Relaxed structures: CuO

In CuO, one Cu atom in 16 was replaced by V, Nb or Pd. All runs used one cell of 32 atoms, in which the atoms and the lattice relaxed.

V substituting for Cu in CuO (P42/mmc), 1 in 16, spin-polarized, relaxed in r2SCAN (doubtful: the cells may be in different spin or electronic states, so their differences needn't come from the stated change):
{"group": "Fmmm", "cell": {"a": 10.395, "b": 11.517, "c": 11.572}, "sites": [["Cu", "4a", 0, 0, 0], ["Cu", "8c", 0, 0.25, 0.25], ["Cu", "8h", 0, 0.2486, 0], ["Cu", "8i", 0, 0, 0.2516], ["Cu", "32p", 0.2485, 0.1248, 0.1256], ["O", "16o", 0.1245, 0.1222, 0.5], ["O", "16o", 0.1249, 0.1252, 0], ["O", "32p", 0.1249, 0.125, 0.2513], ["V", "4b", 0, 0, 0.5]]}

V substituting for Cu in CuO (P42/mmc), 1 in 16, spin-polarized, relaxed in PBEsol:
{"group": "Fmmm", "cell": {"a": 10.269, "b": 11.507, "c": 11.608}, "sites": [["Cu", "4a", 0, 0, 0], ["Cu", "8c", 0, 0.25, 0.25], ["Cu", "8h", 0, 0.2476, 0.5], ["Cu", "8i", 0, 0, 0.2558], ["Cu", "32p", 0.2479, 0.1238, 0.1256], ["O", "16o", 0.1236, 0.1248, 0], ["O", "16o", 0.1263, 0.1197, 0.5], ["O", "32p", 0.1246, 0.1255, 0.2516], ["V", "4b", 0, 0, 0.5]]}

Nb substituting for Cu in CuO (P42/mmc), 1 in 16, relaxed in r2SCAN:
32
Lattice="3.3107 -4.4919 5.4944 3.2483 4.4284 5.4896 -4.0606 -4.4284 4.9192" pbc="T T T"
O -0.089 -0.125 1.266
Cu 0.899 -1.23 2.697
O -0.196 -0.285 3.956
O 2.063 -2.401 4.192
Cu -1.356 -1.264 5.142
Cu 0.611 -3.319 5.296
Cu 0.436 1.021 5.282
Cu 2.245 -0.78 5.423
O -0.554 -4.299 6.516
O -0.394 -0.285 6.493
O 1.874 -2.401 6.611
O 3.169 0.239 6.843
Cu -1.642 -3.226 7.713
Cu 0.225 -5.45 7.876
Cu 0.493 -1.23 7.907
Cu 2.008 1.202 8.048
Cu 2.299 -3.533 8.198
Cu 3.879 -1.022 8.176
O -0.682 -4.19 9.083
O -0.706 -0.125 9.167
O 0.893 -6.701 9.278
O 1.324 -2.265 9.302
O 2.898 0.129 9.399
O 4.603 -2.275 9.507
Nb -0.574 -7.537 10.439
Cu 0.181 -3.243 10.498
Cu 2.021 -1.049 10.642
Cu 5.521 -1.282 10.915
O 0.695 -6.701 11.814
O 1.125 -2.265 11.857
O 4.395 -2.275 12.163
Cu 1.917 -3.533 13.098

Nb substituting for Cu in CuO (P42/mmc), 1 in 16, relaxed in PBEsol:
32
Lattice="3.3407 -4.4535 5.4655 3.275 4.3881 5.4604 -4.0824 -4.3881 4.8862" pbc="T T T"
O -0.084 -0.132 1.27
Cu 0.915 -1.214 2.693
O -0.2 -0.285 3.935
O 2.065 -2.382 4.166
Cu -1.371 -1.261 5.11
Cu 0.648 -3.299 5.267
Cu 0.447 1.007 5.251
Cu 2.264 -0.767 5.393
O -0.538 -4.257 6.474
O -0.396 -0.285 6.452
O 1.877 -2.382 6.575
O 3.194 0.235 6.809
Cu -1.647 -3.201 7.66
Cu 0.242 -5.403 7.831
Cu 0.512 -1.214 7.852
Cu 2.027 1.187 8.007
Cu 3.919 -1.015 8.132
Cu 2.326 -3.5 8.157
O -0.68 -4.153 9.025
O -0.696 -0.132 9.102
O 0.904 -6.648 9.222
O 1.338 -2.238 9.242
O 2.938 0.131 9.351
O 4.656 -2.255 9.459
Nb -0.574 -7.47 10.377
Cu 0.188 -3.209 10.436
Cu 2.05 -1.043 10.581
Cu 5.571 -1.257 10.856
O 0.706 -6.648 11.747
O 1.139 -2.238 11.794
O 4.45 -2.255 12.094
Cu 1.947 -3.5 13.019

Pd substituting for Cu in CuO (P42/mmc), 1 in 16, relaxed in r2SCAN:
{"group": "Fmmm", "cell": {"a": 10.27, "b": 11.581, "c": 11.665}, "sites": [["Cu", "4b", 0, 0, 0.5], ["Cu", "8c", 0, 0.25, 0.25], ["Cu", "8h", 0, 0.2471, 0], ["Cu", "8i", 0, 0, 0.2536], ["Cu", "32p", 0.2494, 0.1261, 0.3749], ["O", "16n", 0.1256, 0, 0.3778], ["O", "16n", 0.1284, 0, 0.1321], ["O", "32p", 0.1246, 0.2499, 0.1251], ["Pd", "4a", 0, 0, 0]]}

Pd substituting for Cu in CuO (P42/mmc), 1 in 16, relaxed in PBEsol:
{"group": "Fmmm", "cell": {"a": 10.204, "b": 11.577, "c": 11.664}, "sites": [["Cu", "4a", 0, 0, 0], ["Cu", "8c", 0, 0.25, 0.25], ["Cu", "8h", 0, 0.2464, 0.5], ["Cu", "8i", 0, 0, 0.2466], ["Cu", "32p", 0.2495, 0.1261, 0.125], ["O", "16n", 0.1257, 0, 0.1225], ["O", "16n", 0.128, 0, 0.3686], ["O", "32p", 0.1245, 0.2499, 0.3749], ["Pd", "4b", 0, 0, 0.5]]}
